Computed properties of YCu2O4 (I41/a)

YCu2O4 was built from LaCu2O4 (I41/a) by replacing La by Y.

How was it computed?
VASP relaxed the cell in r2SCAN, with PBE PAW potentials (O, Cu, Y_sv), a 520 eV cutoff, Gaussian smearing of 0.1 eV. That geometry also served for optPBE-vdW (VASP). A copy was also relaxed with PBEsol (VASP) and the machine-learned potential MACE-MPA-0.

Computing times, on virtual CPUs of a shared Intel Xeon server
Method | k-points | One run
r2SCAN (VASP) | 7×7×7 | not given
r2SCAN (GPAW) | 7×7×7 | 15 min on 8 CPUs
PBEsol (VASP) | 7×7×7 | not given
optPBE-vdW (VASP) | 7×7×7 | not given
HSE06 (VASP) | 4×4×4 | not given
MACE-MPA-0 | n/a | under 1 s on 1 CPU
PBEsol+DMFT (w2dynamics) | 6×6×6 | not given
One run is the wall time to compute the 14-atom cell from scratch, at fixed geometry with those k-points, plus any analysis of its bands, orbitals and charges, which differs between methods. DMFT's k-points and times are for primitive cells, which can have fewer atoms, and one run covers its bands and all the iterations of its loop.

r2SCAN tends to overstate a metal's moments. optPBE-vdW is a nonlocal van der Waals functional whose exchange was fitted to molecular dimers. The density of states is a broadened average over interpolated bands, and can be 20% or more from the value at the Fermi level itself. The spins were started parallel, and another order may lie lower.

Where are the atoms?
{"space_group": "I41/a (No. 88, origin choice 1)", "abc_angstrom": [5.638, 5.638, 9.571], "angles": [90, 90, 90], "sites": [["O", "16f", 0.2089, 0.1457, 0.198], ["Cu", "8d", 0.25, 0, 0.375], ["Y", "4a", 0, 0, 0]]}

What does the calculation predict?
Property | Method and value
Formation energy (eV/atom) | r2SCAN gives −1.942, PBEsol gives −1.775, MACE-MPA-0 gives −1.813
Spin moment per atom (μB) | r2SCAN gives 0.14, PBEsol gives 0.12, optPBE-vdW gives 0.13
Volume per atom (Å³) | r2SCAN gives 10.86, PBEsol gives 10.72, MACE-MPA-0 gives 11.25
Bulk modulus (GPa) | MACE-MPA-0 gives 148
Density of states within 0.4 eV of E_F (states/eV per atom) | r2SCAN gives 0.24, PBEsol gives 0.40, optPBE-vdW gives 0.39

It has no band gap in r2SCAN, and the states at the Fermi level are mainly Cu d and O p. Dynamical mean-field theory (PBEsol+DMFT in w2dynamics; U = 9.4 eV and J = 0.98 eV on Cu d; a static U of 8 eV on O p) describes the paramagnet at 600 K. Such results depend on U and J, and some true Mott insulators stay metals. The paramagnet is a metal whose quasiparticles are damped, so its mass enhancement is rough. It has a mass enhancement of 2.1 and no large unscreened d moment.

What is known of its stability?
At 0 K, MACE-MPA-0 finds no imaginary vibration at the zone centre.